Relaxed structures: AsNbO4

In AsNbO4, every As atom was replaced by Al or Sb. Each began in the structure of AsNbO4, and the atoms and the lattice relaxed within its symmetry.

AsNbO4 (P-1), relaxed in r2SCAN+D3(BJ)-ATM:
{"group": "P-1", "cell": {"a": 5.42, "b": 7.557, "c": 8.146, "alpha": 102.57, "beta": 91.35, "gamma": 92.86}, "sites": [["As", "2i", 0.1331, 0.8614, 0.6399], ["As", "2i", 0.2949, 0.8738, 0.1697], ["Nb", "2i", 0.2344, 0.3386, 0.6931], ["Nb", "2i", 0.2473, 0.33, 0.1702], ["O", "2i", 0.0194, 0.9195, 0.3136], ["O", "2i", 0.0659, 0.8104, 0.8353], ["O", "2i", 0.0716, 0.5501, 0.2467], ["O", "2i", 0.1464, 0.2791, 0.4544], ["O", "2i", 0.2737, 0.3375, 0.9511], ["O", "2i", 0.3992, 0.0988, 0.1741], ["O", "2i", 0.4438, 0.542, 0.7109], ["O", "2i", 0.4902, 0.1626, 0.6751]]}

AlNbO4 (P-1), relaxed in r2SCAN:
{"group": "P-1", "cell": {"a": 5.128, "b": 7.496, "c": 7.904, "alpha": 100.06, "beta": 92.69, "gamma": 103.28}, "sites": [["Al", "2i", 0.1984, 0.7399, 0.889], ["Al", "2i", 0.2398, 0.1811, 0.9074], ["Nb", "2i", 0.2245, 0.6837, 0.3254], ["Nb", "2i", 0.25, 0.197, 0.3471], ["O", "2i", 0.0391, 0.7167, 0.0824], ["O", "2i", 0.0551, 0.4188, 0.2628], ["O", "2i", 0.0748, 0.2429, 0.5407], ["O", "2i", 0.1056, 0.938, 0.83], ["O", "2i", 0.3093, 0.9701, 0.3498], ["O", "2i", 0.4026, 0.6695, 0.5387], ["O", "2i", 0.4477, 0.2236, 0.1062], ["O", "2i", 0.4708, 0.3062, 0.7901]]}

AlNbO4 (P-1), relaxed in PBEsol:
{"group": "P-1", "cell": {"a": 5.135, "b": 7.488, "c": 7.887, "alpha": 99.86, "beta": 92.73, "gamma": 103.31}, "sites": [["Al", "2i", 0.198, 0.737, 0.8888], ["Al", "2i", 0.2366, 0.1798, 0.908], ["Nb", "2i", 0.2247, 0.6857, 0.3267], ["Nb", "2i", 0.25, 0.1995, 0.3466], ["O", "2i", 0.0391, 0.7138, 0.0836], ["O", "2i", 0.0591, 0.4193, 0.2633], ["O", "2i", 0.0769, 0.2467, 0.5414], ["O", "2i", 0.1014, 0.9358, 0.8313], ["O", "2i", 0.3024, 0.9701, 0.351], ["O", "2i", 0.4021, 0.6703, 0.5405], ["O", "2i", 0.4474, 0.2251, 0.1072], ["O", "2i", 0.4695, 0.301, 0.7877]]}

AlNbO4 (P-1), relaxed in r2SCAN+D3(BJ)-ATM:
{"group": "P-1", "cell": {"a": 5.11, "b": 7.456, "c": 7.847, "alpha": 100.13, "beta": 92.55, "gamma": 102.6}, "sites": [["Al", "2i", 0.2018, 0.7412, 0.8861], ["Al", "2i", 0.2398, 0.1837, 0.9058], ["Nb", "2i", 0.2262, 0.6805, 0.3241], ["Nb", "2i", 0.2492, 0.1933, 0.3477], ["O", "2i", 0.0435, 0.7161, 0.081], ["O", "2i", 0.0523, 0.4166, 0.2655], ["O", "2i", 0.0745, 0.2376, 0.5444], ["O", "2i", 0.1076, 0.9405, 0.8267], ["O", "2i", 0.3189, 0.9672, 0.348], ["O", "2i", 0.4041, 0.67, 0.5402], ["O", "2i", 0.4441, 0.2212, 0.1059], ["O", "2i", 0.47, 0.3171, 0.7935]]}

SbNbO4 (P-1), relaxed in r2SCAN:
{"group": "P-1", "cell": {"a": 5.384, "b": 7.616, "c": 8.365, "alpha": 101.27, "beta": 90.0, "gamma": 90.01}, "sites": [["Nb", "2i", 0.2331, 0.6614, 0.3269], ["Nb", "2i", 0.267, 0.6613, 0.8269], ["O", "2i", 0.0161, 0.1815, 0.1609], ["O", "2i", 0.0357, 0.9035, 0.3098], ["O", "2i", 0.0858, 0.4412, 0.7718], ["O", "2i", 0.185, 0.6757, 0.5416], ["O", "2i", 0.3152, 0.6758, 0.0416], ["O", "2i", 0.4142, 0.4412, 0.2718], ["O", "2i", 0.4644, 0.9035, 0.8098], ["O", "2i", 0.4838, 0.1815, 0.6609], ["Sb", "2i", 0.227, 0.1443, 0.3451], ["Sb", "2i", 0.273, 0.1443, 0.8452]]}

SbNbO4 (started in P-1), relaxed in PBEsol (doubtful: it relaxed to a cell whose proportions differ from the given one's by over 8%):
{"group": "P2_1/c", "cell": {"a": 7.571, "b": 5.377, "c": 8.137, "beta": 100.45}, "sites": [["Nb", "4e", 0.3384, 0.7302, 0.1738], ["O", "4e", 0.0987, 0.5345, 0.1893], ["O", "4e", 0.1825, 0.0145, 0.1511], ["O", "4e", 0.3259, 0.672, 0.9518], ["O", "4e", 0.4385, 0.09, 0.778], ["Sb", "4e", 0.1482, 0.2215, 0.3488]]}

SbNbO4 (P-1), relaxed in r2SCAN+D3(BJ)-ATM:
{"group": "P-1", "cell": {"a": 5.378, "b": 7.585, "c": 8.291, "alpha": 78.52, "beta": 90.0, "gamma": 90.0}, "sites": [["Nb", "2i", 0.233, 0.6623, 0.6729], ["Nb", "2i", 0.2669, 0.6623, 0.173], ["O", "2i", 0.0157, 0.1795, 0.8417], ["O", "2i", 0.0344, 0.9041, 0.6884], ["O", "2i", 0.0869, 0.4406, 0.2284], ["O", "2i", 0.185, 0.6761, 0.4558], ["O", "2i", 0.3151, 0.6761, 0.9558], ["O", "2i", 0.4131, 0.4406, 0.7284], ["O", "2i", 0.4656, 0.9041, 0.1884], ["O", "2i", 0.4844, 0.1795, 0.3417], ["Sb", "2i", 0.2266, 0.1456, 0.6541], ["Sb", "2i", 0.2735, 0.1457, 0.1541]]}

SbNbO4 (P-1), held on the lattice of AsNbO4, relaxed in r2SCAN:
{"group": "P-1", "cell": {"a": 5.439, "b": 7.596, "c": 8.229, "alpha": 102.6, "beta": 91.48, "gamma": 92.86}, "sites": [["Nb", "2i", 0.2198, 0.3435, 0.6748], ["Nb", "2i", 0.2428, 0.3263, 0.1753], ["O", "2i", 0.0028, 0.904, 0.3171], ["O", "2i", 0.0514, 0.833, 0.847], ["O", "2i", 0.0853, 0.5541, 0.2456], ["O", "2i", 0.1799, 0.3142, 0.4521], ["O", "2i", 0.2695, 0.327, 0.9583], ["O", "2i", 0.434, 0.549, 0.7301], ["O", "2i", 0.4361, 0.0968, 0.1797], ["O", "2i", 0.4635, 0.1512, 0.6677], ["Sb", "2i", 0.2385, 0.8847, 0.6541], ["Sb", "2i", 0.2743, 0.8429, 0.1509]]}

SbNbO4 (P-1), held on the lattice of AsNbO4, relaxed in PBEsol:
{"group": "P-1", "cell": {"a": 5.411, "b": 7.556, "c": 8.082, "alpha": 102.07, "beta": 91.56, "gamma": 93.11}, "sites": [["Nb", "2i", 0.2168, 0.3443, 0.6757], ["Nb", "2i", 0.2465, 0.3246, 0.1753], ["O", "2i", 0.0065, 0.9023, 0.3178], ["O", "2i", 0.0517, 0.8325, 0.855], ["O", "2i", 0.0903, 0.5557, 0.2399], ["O", "2i", 0.1617, 0.3128, 0.447], ["O", "2i", 0.281, 0.3299, 0.9536], ["O", "2i", 0.4299, 0.5534, 0.7213], ["O", "2i", 0.4368, 0.0971, 0.1785], ["O", "2i", 0.4628, 0.1556, 0.6599], ["Sb", "2i", 0.2307, 0.8817, 0.6495], ["Sb", "2i", 0.28, 0.8372, 0.1465]]}

SbNbO4 (P-1), held on the lattice of AsNbO4, relaxed in r2SCAN+D3(BJ)-ATM:
{"group": "P-1", "cell": {"a": 5.42, "b": 7.557, "c": 8.148, "alpha": 102.56, "beta": 91.33, "gamma": 92.85}, "sites": [["Nb", "2i", 0.2195, 0.3435, 0.6748], ["Nb", "2i", 0.2439, 0.3253, 0.1753], ["O", "2i", 0.0033, 0.9044, 0.3171], ["O", "2i", 0.0515, 0.8338, 0.8499], ["O", "2i", 0.0888, 0.5556, 0.2461], ["O", "2i", 0.1784, 0.3132, 0.4494], ["O", "2i", 0.2713, 0.3285, 0.956], ["O", "2i", 0.4314, 0.5514, 0.7287], ["O", "2i", 0.4372, 0.0955, 0.1774], ["O", "2i", 0.4641, 0.1511, 0.6651], ["Sb", "2i", 0.239, 0.8837, 0.6533], ["Sb", "2i", 0.2753, 0.84, 0.1491]]}
